CdCrBO4 (Ccc2)

The starting structure is that of CaAlBO4 (Ccc2), with Al replaced by Cr, and Ca replaced by Cd.

Method
VASP relaxed the atoms and the lattice in PBE+U, with PBE PAW potentials (B, O, Cr_pv, Cd), a 520 eV cutoff, Gaussian smearing of 0.05 eV, U = 3.7 eV on Cr d and 3×3×4 k-points along the computed cell's own vectors. r2SCAN was run once at that geometry, with no U, from the same starting spins. Its potential for Cr has the 3p shell in the core. The spins are collinear and spin–orbit coupling is left out, so no moment has an orbital part. An atom's moment is the part within a sphere round it, so the atoms' moments needn't add up to the cell's. In a test, such moments on V to Ni lay typically 0.2 to 0.4 μB from measured ordered moments. In a test, a search of spin orders like the one below ended with antiparallel spins for three in four known antiferromagnets, and with parallel ones for seven in eight ferromagnets.

Computing times, on virtual CPUs of a shared Intel Xeon server
Method | k-points | Work | Runs | Total CPU time
PBE+U (VASP) | 3×3×4 | 1 cell of 28 atoms, relaxed | 6 | 3 h
r2SCAN (VASP) | 3×3×4 | 1 cell of 28 atoms, fixed geometry | 1 | 59 min
A total includes any relaxation, mostly from another method's geometry, and further runs for band edges, spin states, other properties or references, whose cells and meshes can differ.

The PBE+U formation energy is against the pure elements, each relaxed by the same method but with no U on Cr. It includes the fitted corrections of Wang et al. (2021) that the Materials Project uses: −0.687 eV for each O and −1.999 eV for each Cr. In a test on known compounds, such values lay typically 0.05 eV per atom from measured enthalpies, and over 0.18 in one case of ten. It doesn't show whether the crystal is stable against other compounds.

Structure
The crystal is orthorhombic (Ccc2). Its 28-atom cell in extended XYZ format, in Å:
28
Lattice="4.193 -7.8632 0 4.193 7.8632 0 0 0 5.7622" pbc="T T T"
B 6.197 -1.663 3.135
B 2.189 -1.663 0.254
B 6.197 1.663 0.254
B 2.189 1.663 3.135
O 5.437 2.107 1.33
O 4.117 4.431 5.521
O 5.883 2.003 4.709
O 2.503 -2.003 4.709
O 5.883 -2.003 1.828
O 2.503 2.003 1.828
O 4.269 4.431 2.64
O 1.12 0.844 3.464
O 5.437 -2.107 4.211
O 4.269 -4.431 5.521
O 7.267 -0.844 3.464
O 4.117 -4.431 2.64
O 1.12 -0.844 0.582
O 2.949 -2.107 1.33
O 2.949 2.107 4.211
O 7.267 0.844 0.582
Cr 4.48 -3.254 1.224
Cr 3.906 3.254 1.224
Cr 4.48 3.254 4.106
Cr 3.906 -3.254 4.106
Cd 1.113 1.379 0.015
Cd 1.113 -1.379 2.896
Cd 7.273 -1.379 0.015
Cd 7.273 1.379 2.896

Spin moments in μB, in the same order of atoms:
PBE+U: 0.02 0.02 0.02 0.02 −0.02 −0.04 0.00 0.00 0.00 0.00 −0.04 −0.01 −0.02 −0.04 −0.01 −0.04 −0.01 −0.02 −0.02 −0.01 2.92 2.92 2.92 2.92 0.01 0.01 0.01 0.01
r2SCAN: 0.02 0.02 0.02 0.02 0.00 −0.01 0.01 0.01 0.01 0.01 −0.01 0.00 0.00 −0.01 0.00 −0.01 0.00 0.00 0.00 0.00 2.84 2.84 2.84 2.84 0.01 0.01 0.01 0.01

Results
Net spin moment of the 28-atom cell: PBE+U gives 12.00 μB, r2SCAN gives 11.99 μB
Formation energy: PBE+U gives −2.084 eV/atom
Volume: PBE+U gives 13.57 Å³ per atom

In PBE+U the state given has parallel spins, and a gap at the computed k-points. Its spins started with sizes of 4 μB on Cr. The crystal was first relaxed from a start with parallel spins, and two other patterns of signs were then tried at that geometry. The first state is the one given. The nearest other had antiparallel spins that cancel, and lay within 1 meV per atom of Cr of it, above or below. So small a difference leaves the true order open. The relaxation kept the symmetry of the atoms and their starting spins. Any distortions of under 0.02 Å were then averaged out.